Relaxed structures: VWAl

In VWAl, every V atom was replaced by Ti, Nb or Mo. Each began in the structure of VWAl, and the atoms and the lattice relaxed within its symmetry.

VWAl (I4mm), relaxed in PBEsol (our DFT code):
{"group": "I4mm", "cell": {"a": 3.194, "c": 8.563}, "sites": [["Al", "2a", 0, 0, 0.3252], ["V", "2a", 0, 0, 0.0009], ["W", "2a", 0, 0, 0.6458]]}

VWAl (I4mm), relaxed in LDA (VASP):
{"group": "I4mm", "cell": {"a": 3.171, "c": 8.52}, "sites": [["Al", "2a", 0, 0, 0.3254], ["V", "2a", 0, 0, 0.0014], ["W", "2a", 0, 0, 0.6452]]}

VWAl (I4mm), relaxed in r2SCAN+SOC (our DFT code):
{"group": "I4mm", "cell": {"a": 3.209, "c": 8.57}, "sites": [["Al", "2a", 0, 0, 0.325], ["V", "2a", 0, 0, 0.9997], ["W", "2a", 0, 0, 0.6471]]}

VWAl (I4mm), relaxed in rev-vdW-DF2 (CP2K):
{"group": "I4mm", "cell": {"a": 3.215, "c": 8.583}, "sites": [["Al", "2a", 0, 0, 0.3253], ["V", "2a", 0, 0, 0.0003], ["W", "2a", 0, 0, 0.6463]]}

TiWAl (I4mm), relaxed in r2SCAN (our DFT code):
{"group": "I4mm", "cell": {"a": 3.291, "c": 8.756}, "sites": [["Al", "2a", 0, 0, 0.3201], ["Ti", "2a", 0, 0, 0.9984], ["W", "2a", 0, 0, 0.6534]]}

TiWAl (I4mm), relaxed in LDA (VASP):
{"group": "I4mm", "cell": {"a": 3.255, "c": 8.622}, "sites": [["Al", "2a", 0, 0, 0.321], ["Ti", "2a", 0, 0, 0.9986], ["W", "2a", 0, 0, 0.6523]]}

TiWAl (I4mm), relaxed in r2SCAN+SOC (our DFT code):
{"group": "I4mm", "cell": {"a": 3.289, "c": 8.764}, "sites": [["Al", "2a", 0, 0, 0.32], ["Ti", "2a", 0, 0, 0.9981], ["W", "2a", 0, 0, 0.6538]]}

TiWAl (I4mm), relaxed in rev-vdW-DF2 (CP2K):
{"group": "I4mm", "cell": {"a": 3.301, "c": 8.729}, "sites": [["Al", "2a", 0, 0, 0.3207], ["Ti", "2a", 0, 0, 0.9982], ["W", "2a", 0, 0, 0.653]]}

NbWAl (I4mm), relaxed in PBEsol (our DFT code):
{"group": "I4mm", "cell": {"a": 3.345, "c": 8.712}, "sites": [["Al", "2a", 0, 0, 0.3205], ["Nb", "2a", 0, 0, 0.9979], ["W", "2a", 0, 0, 0.6535]]}

NbWAl (I4mm), relaxed in LDA (VASP):
{"group": "I4mm", "cell": {"a": 3.331, "c": 8.662}, "sites": [["Al", "2a", 0, 0, 0.3205], ["Nb", "2a", 0, 0, 0.9978], ["W", "2a", 0, 0, 0.6536]]}

NbWAl (I4mm), relaxed in r2SCAN+SOC (our DFT code):
{"group": "I4mm", "cell": {"a": 3.364, "c": 8.745}, "sites": [["Al", "2a", 0, 0, 0.3201], ["Nb", "2a", 0, 0, 0.997], ["W", "2a", 0, 0, 0.6548]]}

NbWAl (I4mm), relaxed in rev-vdW-DF2 (CP2K):
{"group": "I4mm", "cell": {"a": 3.369, "c": 8.745}, "sites": [["Al", "2a", 0, 0, 0.3206], ["Nb", "2a", 0, 0, 0.9976], ["W", "2a", 0, 0, 0.6537]]}

MoWAl (I4mm), relaxed in LDA (VASP):
{"group": "I4mm", "cell": {"a": 3.208, "c": 8.768}, "sites": [["Al", "2a", 0, 0, 0.3244], ["Mo", "2a", 0, 0, 0.9994], ["W", "2a", 0, 0, 0.6481]]}

MoWAl (I4mm), relaxed in r2SCAN+SOC (our DFT code):
{"group": "I4mm", "cell": {"a": 3.24, "c": 8.844}, "sites": [["Al", "2a", 0, 0, 0.3244], ["Mo", "2a", 0, 0, 0.9991], ["W", "2a", 0, 0, 0.6484]]}

MoWAl (I4mm), relaxed in rev-vdW-DF2 (CP2K):
{"group": "I4mm", "cell": {"a": 3.247, "c": 8.856}, "sites": [["Al", "2a", 0, 0, 0.3243], ["Mo", "2a", 0, 0, 0.9994], ["W", "2a", 0, 0, 0.6482]]}

NbWAl (I4mm), held on the lattice of VWAl, relaxed in r2SCAN (our DFT code):
{"group": "I4mm", "cell": {"a": 3.211, "c": 8.569}, "sites": [["Al", "2a", 0, 0, 0.32], ["Nb", "2a", 0, 0, 0.9954], ["W", "2a", 0, 0, 0.6566]]}

NbWAl (I4mm), held on the lattice of VWAl, relaxed in PBEsol (our DFT code):
{"group": "I4mm", "cell": {"a": 3.194, "c": 8.563}, "sites": [["Al", "2a", 0, 0, 0.3204], ["Nb", "2a", 0, 0, 0.9957], ["W", "2a", 0, 0, 0.6559]]}

NbWAl (I4mm), held on the lattice of VWAl, relaxed in LDA (VASP):
{"group": "I4mm", "cell": {"a": 3.171, "c": 8.52}, "sites": [["Al", "2a", 0, 0, 0.3204], ["Nb", "2a", 0, 0, 0.9954], ["W", "2a", 0, 0, 0.6562]]}

NbWAl (I4mm), held on the lattice of VWAl, relaxed in r2SCAN+SOC (our DFT code):
{"group": "I4mm", "cell": {"a": 3.209, "c": 8.57}, "sites": [["Al", "2a", 0, 0, 0.32], ["Nb", "2a", 0, 0, 0.9952], ["W", "2a", 0, 0, 0.6567]]}

NbWAl (I4mm), held on the lattice of VWAl, relaxed in rev-vdW-DF2 (CP2K):
{"group": "I4mm", "cell": {"a": 3.216, "c": 8.583}, "sites": [["Al", "2a", 0, 0, 0.3205], ["Nb", "2a", 0, 0, 0.9955], ["W", "2a", 0, 0, 0.656]]}
